Monoclinic Cr2SeO4F2 from first principles

The starting structure is that of Pb2SO4F2 (C2/c), with Pb replaced by Cr, and S replaced by Se.

Method
VASP relaxed the atoms and the lattice in PBE+U, with PBE PAW potentials (O, F, Cr_pv, Se), a 520 eV cutoff, Gaussian smearing of 0.05 eV, U = 3.7 eV on Cr d and 5×5×3 k-points along the computed cell's own vectors. r2SCAN was run once at that geometry, with no U, from the same starting spins. Its potential for Cr has the 3p shell in the core. The spins are collinear and spin–orbit coupling is left out, so no moment has an orbital part. An atom's moment is the part within a sphere round it, so the atoms' moments needn't add up to the cell's. In a test, such moments on V to Ni lay typically 0.2 to 0.4 μB from measured ordered moments. In a test, a search of spin orders like the one below ended with antiparallel spins for three in four known antiferromagnets, and with parallel ones for seven in eight ferromagnets.

Computing times, on virtual CPUs of a shared Intel Xeon server
Method | k-points | Work | Runs | Total CPU time
PBE+U (VASP) | 5×5×3 | 1 cell of 18 atoms, relaxed | 11 | 7.4 h
r2SCAN (VASP) | 5×5×3 | 1 cell of 18 atoms, fixed geometry | 1 | 2.2 h
A total includes any relaxation, mostly from another method's geometry, and further runs for band edges, spin states, other properties or references, whose cells and meshes can differ.

The atoms moved far, or the cell changed much in shape, as it relaxed. So its bonds may not be those of the starting structure. The PBE+U formation energy is against the pure elements, each relaxed by the same method but with no U on Cr. It includes the fitted corrections of Wang et al. (2021) that the Materials Project uses: −0.687 eV for each O, −0.462 eV for each F and −1.999 eV for each Cr. In a test on known compounds, such values lay typically 0.05 eV per atom from measured enthalpies, and over 0.18 in one case of ten. It doesn't show whether the crystal is stable against other compounds.

Structure
The crystal is monoclinic (C2/c). Its 18-atom cell in fractional coordinates:
a, b, c = 7.636, 7.636, 8.554 Å; α, β, γ = 120.82°, 120.82°, 35.76°
O 0.9458 0.2767 0.8512
O 0.2658 0.7345 0.592
O 0.2655 0.7342 0.908
O 0.7233 0.0542 0.6488
O 0.0542 0.7233 0.1488
O 0.2767 0.9458 0.3512
O 0.7345 0.2658 0.092
O 0.7342 0.2655 0.408
F 0.5289 0.9709 0.8348
F 0.0291 0.4711 0.6652
F 0.4711 0.0291 0.1652
F 0.9709 0.5289 0.3348
Cr 0.6191 0.6512 0.134
Cr 0.3809 0.3488 0.866
Cr 0.3488 0.3809 0.366
Cr 0.6512 0.6191 0.634
Se 0.9662 0.0338 0.25
Se 0.0338 0.9662 0.75

Spin moments in μB, in the same order of atoms:
PBE+U: 0.01 0.00 0.00 −0.01 −0.01 0.01 0.00 0.00 0.00 0.00 0.00 0.00 3.74 −3.74 −3.74 3.74 0.00 0.00
r2SCAN: 0.02 0.00 0.00 −0.02 −0.02 0.02 0.00 0.00 0.00 0.00 0.00 0.00 3.70 −3.70 −3.70 3.70 0.00 0.00

Results
Property | Method and value
Net spin moment of the 18-atom cell | PBE+U gives 0.00 μB, r2SCAN gives 0.00 μB
Formation energy | PBE+U gives −1.864 eV/atom
Volume | PBE+U gives 13.65 Å³ per atom

In PBE+U the state given has antiparallel spins that cancel, and a gap at the computed k-points. Its spins started with sizes of 4 μB on Cr. The crystal was first relaxed from a start with parallel spins, and two other patterns of signs were then tried at that geometry. The lower lay 7 meV per atom of Cr below the first state, so it was relaxed in its turn and is the one given. The first had parallel spins, with a net moment of 16.00 μB for this cell. So small a difference leaves the true order open. The relaxation kept the symmetry of the atoms and their starting spins. Any distortions of under 0.02 Å were then averaged out.